Relaxed structures: HfWO4

Films of HfWO4 with (100) faces were cut to different thicknesses. Each has the bulk's composition, and bare surfaces. Indices refer to the conventional cell of the ordered crystal (Pmn21). On the tetragonal axes of the simpler crystal in which W and Hf aren't told apart, (100) is of the type {001}. The in-plane lattice was held at the bulk's, and all atoms relaxed.

The (100) surface of HfWO4 (Pmn21), 4.5 Å film, relaxed in PBE:
18
Lattice="9.8201 0 0 0 4.9103 0 0 0 16.032" pbc="T T F"
Hf 1.276 0.001 6.524
O 9.724 1.484 6.488
O 7.51 3.645 6.547
O 2.602 3.397 6.573
O 4.665 1.315 6.738
W 6.124 4.885 6.817
O 2.211 0.9 8.016
O 7.126 1.155 8.016
W 3.648 2.408 8.016
Hf 8.735 2.435 8.016
O 5.01 3.784 8.016
O 0.282 4.057 8.016
W 6.124 4.885 9.215
O 4.665 1.315 9.294
Hf 1.276 0.001 9.508
O 9.724 1.484 9.544
O 2.602 3.397 9.459
O 7.51 3.645 9.485

The (100) surface of HfWO4 (Pmn21), 6.1 Å film, relaxed in PBE:
24
Lattice="9.8201 0 0 0 4.9103 0 0 0 17.5479" pbc="T T F"
O 0.016 1.494 6.258
O 7.448 3.617 6.469
O 2.685 3.419 6.635
Hf 1.375 0.031 6.742
O 4.702 1.206 6.787
W 6.158 4.907 7.069
Hf 8.763 2.52 7.563
O 7.301 1.134 8.011
W 3.644 2.37 8.01
O 5.101 3.684 8.096
O 0.228 4.078 8.06
O 2.153 1.002 8.188
O 7.667 3.457 9.36
O 4.719 1.229 9.452
O 9.592 1.623 9.488
O 2.519 3.589 9.536
W 6.176 4.825 9.538
Hf 1.057 0.065 9.985
W 3.662 2.452 10.479
Hf 8.446 2.486 10.806
O 5.118 3.661 10.761
O 7.135 0.964 10.913
O 2.372 1.161 11.079
O 9.804 3.949 11.29

The (100) surface of HfWO4 (Pmn21), 7.6 Å film, relaxed in PBE:
30
Lattice="9.8201 0 0 0 4.9103 0 0 0 19.0639" pbc="T T F"
O 9.766 1.527 6.371
Hf 1.35 0.151 6.521
O 7.408 3.6 6.547
O 2.709 3.435 6.604
O 4.689 1.255 6.731
W 6.085 4.849 6.993
Hf 8.651 2.498 7.82
O 0.274 4.053 7.802
W 3.644 2.386 7.882
O 2.194 0.955 8.091
O 7.158 1.108 8.072
O 5.043 3.717 8.158
O 4.522 1.4 9.532
O 9.589 1.575 9.532
O 2.661 3.287 9.532
O 7.758 3.547 9.532
Hf 1.124 4.815 9.532
W 6.14 4.874 9.532
O 5.043 3.717 10.906
O 2.194 0.955 10.973
O 7.158 1.108 10.992
W 3.644 2.386 11.182
Hf 8.651 2.498 11.244
O 0.274 4.053 11.262
W 6.085 4.849 12.071
O 4.689 1.255 12.333
Hf 1.35 0.151 12.543
O 2.709 3.435 12.46
O 7.408 3.6 12.516
O 9.766 1.527 12.693

The (100) surface of HfWO4 (Pmn21), 9.1 Å film, relaxed in PBE:
36
Lattice="9.8201 0 0 0 4.9103 0 0 0 20.5799" pbc="T T F"
O 9.74 1.471 6.247
O 2.677 3.411 6.515
O 7.402 3.582 6.496
Hf 1.295 0.043 6.588
O 4.733 1.305 6.805
W 6.114 4.872 7.06
Hf 8.692 2.476 7.632
W 3.631 2.448 7.855
O 0.264 4.019 7.923
O 2.211 0.958 8.02
O 7.224 1.109 8.129
O 4.994 3.782 8.196
O 9.625 1.554 9.401
O 4.602 1.433 9.52
O 2.719 3.343 9.504
O 7.627 3.49 9.468
W 6.095 4.906 9.513
Hf 1.26 4.902 9.723
Hf 8.56 2.447 10.856
O 7.102 0.887 11.076
O 2.193 1.035 11.112
W 3.725 2.451 11.067
O 5.218 3.888 11.06
O 0.195 4.009 11.179
O 4.826 1.327 12.384
O 2.596 3.564 12.451
O 7.609 3.413 12.56
O 9.556 1.564 12.657
W 6.189 4.903 12.725
Hf 1.128 0.021 12.948
W 3.706 2.416 13.52
O 5.087 3.76 13.775
Hf 8.525 2.498 13.992
O 7.143 0.955 14.065
O 2.418 1.127 14.084
O 0.08 3.926 14.333
